Relaxed structures: IrNiSi2

The amount of Sn in IrNiSi2 was varied, by putting it in place of one Si atom (site 4 of 6) in cells of 24 and 12 atoms. In each cell the atoms and the lattice relaxed.

IrNiSi2 (Pmm2), relaxed in PBE (VASP):
{"group": "Pmm2", "cell": {"a": 2.914, "b": 3.543, "c": 14.927}, "sites": [["Ir", "1a", 0, 0, 0.8969], ["Ir", "1d", 0.5, 0.5, 0.1199], ["Ir", "1d", 0.5, 0.5, 0.7631], ["Ni", "1a", 0, 0, 0.2347], ["Ni", "1a", 0, 0, 0.5458], ["Ni", "1d", 0.5, 0.5, 0.4453], ["Si", "1a", 0, 0, 0.0605], ["Si", "1a", 0, 0, 0.3886], ["Si", "1a", 0, 0, 0.7046], ["Si", "1d", 0.5, 0.5, 0.2873], ["Si", "1d", 0.5, 0.5, 0.6003], ["Si", "1d", 0.5, 0.5, 0.9531]]}

Sn substituting for Si (site 4 of 6) in IrNiSi2 (Pmm2), 8.33% Sn, relaxed in PBE (VASP):
24
Lattice="-2.9302 3.5921 0 -2.9302 -3.5921 0 2.9302 0 15.0971" pbc="T T T"
Si -2.93 0 0.933
Si 0 0 0.933
Ir -1.465 -1.796 1.799
Ir -1.465 1.796 1.807
Ni -2.93 0 3.504
Ni 0 0 3.504
Si -1.465 -1.796 4.265
Si -1.465 1.796 4.303
Si -2.93 0 5.808
Si 0 0 5.808
Ni -1.465 -1.796 6.544
Ni -1.465 1.796 6.676
Ni -2.93 0 8.14
Ni 0 0 8.14
Sn -1.465 -1.796 9.069
Si -1.465 1.796 9.053
Si -2.93 0 10.804
Si 0 0 10.804
Ir -1.465 1.796 11.574
Ir -1.465 -1.796 11.691
Ir -2.93 0 13.591
Ir 0 0 13.591
Si -1.465 -1.796 14.415
Si -1.465 1.796 14.409

Sn substituting for Si (site 4 of 6) in IrNiSi2 (Pmm2), 16.7% Sn, relaxed in PBE (VASP):
12
Lattice="2.9588 0 0 0 3.585 0 0 0 15.5117" pbc="T T T"
Si 0 0 0.985
Ir 1.479 1.793 1.86
Ni 0 0 3.549
Si 1.479 1.793 4.334
Si 0 0 5.852
Ni 1.479 1.793 6.637
Ni 0 0 8.125
Sn 1.479 1.793 9.322
Si 0 0 11.374
Ir 1.479 1.793 12.097
Ir 0 0 14.054
Si 1.479 1.793 14.88
